Relaxed structures: In2GaAs2Sb

Films of In2GaAs2Sb with (100) faces were cut to different thicknesses. Each has the bulk's composition, and bare surfaces. Indices refer to the conventional cell of the ordered crystal (Imm2). The in-plane lattice was held at the bulk's, and all atoms relaxed.

The (100) surface of In2GaAs2Sb (Imm2), 4.3 Å film, relaxed in r2SCAN (VASP):
12
Lattice="12.9073 0 0 0 6.129 0 0 0 15.1582" pbc="T T F"
Sb 6.454 3.15 5.996
As 1.989 3.361 6.345
As 10.918 3.361 6.345
In 4.241 4.399 7.211
In 8.667 4.399 7.211
Ga 0 4.313 7.379
Ga 6.454 1.249 7.779
In 2.213 1.335 7.947
In 10.694 1.335 7.947
As 4.464 0.296 8.813
As 8.443 0.296 8.813
Sb 0 0.086 9.162

The (100) surface of In2GaAs2Sb (Imm2), 4.3 Å film, relaxed in PBEsol (GPAW):
12
Lattice="12.868 0 0 0 6.0995 0 0 0 15.1582" pbc="T T F"
Sb 6.434 3.155 6.011
As 1.997 3.34 6.322
As 10.871 3.34 6.322
In 4.225 4.374 7.23
In 8.643 4.374 7.23
Ga 0 4.291 7.384
Ga 6.434 1.241 7.774
In 2.209 1.324 7.928
In 10.659 1.324 7.928
As 4.437 0.29 8.836
As 8.431 0.29 8.836
Sb 0 0.105 9.147

The (100) surface of In2GaAs2Sb (Imm2), 6.5 Å film, relaxed in r2SCAN (VASP):
18
Lattice="12.9073 0 0 0 6.129 0 0 0 17.3163" pbc="T T F"
Sb 6.454 2.879 6.213
As 2.033 3.104 6.263
As 10.874 3.104 6.263
Ga 0 4.246 6.906
In 4.2 4.444 6.882
In 8.707 4.444 6.882
Sb 0 0.091 8.658
As 4.375 0.29 8.658
As 8.532 0.29 8.658
Ga 6.454 1.706 8.658
In 2.21 1.873 8.658
In 10.697 1.873 8.658
Ga 0 4.246 10.411
In 4.2 4.444 10.434
In 8.707 4.444 10.434
Sb 6.454 2.879 11.103
As 2.033 3.104 11.053
As 10.874 3.104 11.053

The (100) surface of In2GaAs2Sb (Imm2), 6.5 Å film, relaxed in PBEsol (GPAW):
18
Lattice="12.868 0 0 0 6.0995 0 0 0 17.3163" pbc="T T F"
Sb 6.434 2.866 6.222
As 2.036 3.073 6.261
As 10.832 3.073 6.261
Ga 0 4.232 6.932
In 4.188 4.409 6.908
In 8.68 4.409 6.908
Sb 0 0.122 8.658
As 4.354 0.291 8.658
As 8.514 0.291 8.658
Ga 6.434 1.723 8.658
In 2.21 1.886 8.658
In 10.658 1.886 8.658
Ga 0 4.232 10.385
In 4.188 4.409 10.408
In 8.68 4.409 10.408
Sb 6.434 2.866 11.094
As 2.036 3.073 11.055
As 10.832 3.073 11.055

The (100) surface of In2GaAs2Sb (Imm2), 8.6 Å film, relaxed in r2SCAN (VASP):
24
Lattice="12.9073 0 0 0 6.129 0 0 0 19.4745" pbc="T T F"
Sb 6.454 2.897 6.117
As 2.014 3.104 6.263
As 10.893 3.104 6.263
Ga 0 4.204 7.038
In 4.2 4.361 6.991
In 8.708 4.361 6.991
Ga 6.454 1.564 8.436
In 2.201 1.765 8.552
In 10.706 1.765 8.552
As 4.375 0.225 8.687
As 8.532 0.225 8.687
Sb 0 0.004 8.805
Sb 6.454 3.069 10.669
As 2.079 3.289 10.787
As 10.829 3.289 10.787
In 4.253 4.83 10.922
In 8.655 4.83 10.922
Ga 0 4.629 11.039
Ga 6.454 1.14 12.437
In 2.254 1.297 12.484
In 10.653 1.297 12.484
As 4.44 0.039 13.211
As 8.468 0.039 13.211
Sb 0 5.961 13.357

The (100) surface of In2GaAs2Sb (Imm2), 8.6 Å film, relaxed in PBEsol (GPAW):
24
Lattice="12.868 0 0 0 6.0995 0 0 0 19.4745" pbc="T T F"
Sb 6.434 2.901 6.129
As 2.019 3.074 6.26
As 10.849 3.074 6.26
In 4.184 4.325 7.03
In 8.684 4.325 7.03
Ga 0 4.187 7.059
Ga 6.434 1.57 8.431
In 2.192 1.762 8.554
In 10.676 1.762 8.554
As 4.352 0.225 8.702
As 8.516 0.225 8.702
Sb 0 0.017 8.819
Sb 6.434 3.067 10.655
As 2.082 3.275 10.772
As 10.786 3.275 10.772
In 4.242 4.812 10.921
In 8.626 4.812 10.921
Ga 0 4.619 11.043
Ga 6.434 1.137 12.415
In 2.25 1.276 12.444
In 10.618 1.276 12.444
As 4.415 0.024 13.214
As 8.453 0.024 13.214
Sb 0 5.951 13.345
